Computed properties of Rb5LiSOTe (P4mm)

This crystal was built from Rb5NaO2Te (P4/mmm) by replacing 50% of the O by S in an ordered pattern, then replacing Na by Li.

r2SCAN: meta-GGA DFT (our DFT code), gave the structure
G0W0@HSE06: many-body GW (VASP), at the r2SCAN geometry
PBEsol: plane-wave DFT (our DFT code), relaxed for itself
SevenNet-l3i5: machine-learned potential, relaxed for itself

Computing times, on virtual CPUs of a shared AMD EPYC server
Method | k-points | One run
r2SCAN (our DFT code) | 5×5×3 | 53 s on 1 CPU
PBEsol (our DFT code) | 5×5×3 | 30 s on 1 CPU
r2SCAN+D3(BJ)-ATM (our DFT code) | 5×5×3 | 76 s on 2 CPUs
mBEEF (VASP) | 5×5×3 | not given
MN12-SX (VASP) | 3×3×2 | not given
HSE06 (our DFT code) | 3×3×2 | 66 s on 1 CPU
G0W0@HSE06 (VASP) | 2×2×1 | not given
evGW0@r2SCAN (VASP) | 2×2×1 | not given
SevenNet-l3i5 | n/a | under 1 s on 1 CPU
One run is the wall time to compute the 9-atom cell from scratch, at fixed geometry with those k-points, plus any analysis of its bands, orbitals and charges, which differs between methods.

The G0W0@HSE06 gap is rough, as its basis and k-mesh aren't fully converged. Spin-orbit coupling is left out of the properties listed below, though the crystal holds Te. The formation energy's elemental references include the S8 molecule.

Property | r2SCAN | G0W0@HSE06 | PBEsol | SevenNet-l3i5
Band gap (eV) | 1.73 | 3.14 | 1.45 | n/a
Formation energy (eV/atom) | −1.229 | n/a | −1.064 | −1.050
Volume per atom (Å³) | 39.24 | n/a | 38.05 | 40.42
Mean static permittivity | 7.7 | n/a | 8.7 | n/a
Bulk modulus (GPa) | n/a | n/a | n/a | 15
Harmonic-mean electron mass (m_e) | 0.398 | n/a | 0.347 | n/a

In r2SCAN the gap is direct; the valence edge is mainly O p. The self-consistent evGW0@r2SCAN in the program VASP gives a band gap of 2.98 eV.

At 0 K, r2SCAN finds no imaginary vibration at the zone centre, though PBEsol finds almost no stiffness against one strain.

Tetragonal, P4mm (No. 99), with a = 5.841 Å, c = 10.353 Å
S 1a (0, 0, 0.3379)
O 1a (0, 0, 0.7211)
Li 1a (0, 0, 0.5538)
Rb 1a (0, 0, 0.9747), 2c (0, 1/2, 0.2229), 2c (0, 1/2, 0.7419)
Te 1b (1/2, 1/2, 0.9831)